Relaxed structures: LiLaMo2O8

Hydrostatic pressure was applied to LiLaMo2O8. The atoms and the lattice relaxed at each pressure.

LiLaMo2O8 (I-4), unstable to distortion according to a learned potential, relaxed in LAK (VASP):
{"group": "I-4", "cell": {"a": 5.342, "c": 11.505}, "sites": [["La", "2a", 0, 0, 0], ["Li", "2d", 0, 0.5, 0.75], ["Mo", "2b", 0, 0, 0.5], ["Mo", "2c", 0, 0.5, 0.25], ["O", "8g", 0.1422, 0.242, 0.5843], ["O", "8g", 0.1474, 0.7349, 0.1641]]}

LiLaMo2O8 (I-4), at 2 GPa, relaxed in PBEsol (VASP):
{"group": "I-4", "cell": {"a": 5.232, "c": 11.172}, "sites": [["La", "2a", 0, 0, 0], ["Li", "2d", 0, 0.5, 0.75], ["Mo", "2b", 0, 0, 0.5], ["Mo", "2c", 0, 0.5, 0.25], ["O", "8g", 0.1485, 0.2431, 0.5874], ["O", "8g", 0.1579, 0.7354, 0.1626]]}

LiLaMo2O8 (I-4), at 2 GPa, relaxed in PBE (SIESTA):
{"group": "I-4", "cell": {"a": 5.294, "c": 11.405}, "sites": [["La", "2a", 0, 0, 0], ["Li", "2d", 0, 0.5, 0.75], ["Mo", "2b", 0, 0, 0.5], ["Mo", "2c", 0, 0.5, 0.25], ["O", "8g", 0.1438, 0.2452, 0.5861], ["O", "8g", 0.1543, 0.7372, 0.1638]]}

LiLaMo2O8 (I-4), at 4 GPa, relaxed in PBEsol (VASP):
{"group": "I-4", "cell": {"a": 5.197, "c": 11.048}, "sites": [["La", "2a", 0, 0, 0], ["Li", "2d", 0, 0.5, 0.75], ["Mo", "2b", 0, 0, 0.5], ["Mo", "2c", 0, 0.5, 0.25], ["O", "8g", 0.15, 0.2435, 0.5888], ["O", "8g", 0.1627, 0.735, 0.1622]]}

LiLaMo2O8 (I-4), at 4 GPa, relaxed in PBE (SIESTA):
{"group": "I-4", "cell": {"a": 5.256, "c": 11.269}, "sites": [["La", "2a", 0, 0, 0], ["Li", "2d", 0, 0.5, 0.75], ["Mo", "2b", 0, 0, 0.5], ["Mo", "2c", 0, 0.5, 0.25], ["O", "8g", 0.1454, 0.2456, 0.5877], ["O", "8g", 0.1595, 0.7369, 0.1635]]}

LiLaMo2O8 (I-4), at 8 GPa, relaxed in PBEsol (VASP):
{"group": "I-4", "cell": {"a": 5.137, "c": 10.835}, "sites": [["La", "2a", 0, 0, 0], ["Li", "2d", 0, 0.5, 0.75], ["Mo", "2b", 0, 0, 0.5], ["Mo", "2c", 0, 0.5, 0.25], ["O", "8g", 0.153, 0.244, 0.5913], ["O", "8g", 0.1712, 0.734, 0.1615]]}

LiLaMo2O8 (I-4), at 8 GPa, relaxed in LAK (VASP):
{"group": "I-4", "cell": {"a": 5.205, "c": 11.068}, "sites": [["La", "2a", 0, 0, 0], ["Li", "2d", 0, 0.5, 0.75], ["Mo", "2b", 0, 0, 0.5], ["Mo", "2c", 0, 0.5, 0.25], ["O", "8g", 0.1469, 0.2443, 0.5891], ["O", "8g", 0.1643, 0.7344, 0.1631]]}

LiLaMo2O8 (I-4), at 8 GPa, relaxed in PBE (SIESTA):
{"group": "I-4", "cell": {"a": 5.194, "c": 11.049}, "sites": [["La", "2a", 0, 0, 0], ["Li", "2d", 0, 0.5, 0.75], ["Mo", "2b", 0, 0, 0.5], ["Mo", "2c", 0, 0.5, 0.25], ["O", "8g", 0.1485, 0.2461, 0.5902], ["O", "8g", 0.168, 0.7362, 0.1629]]}
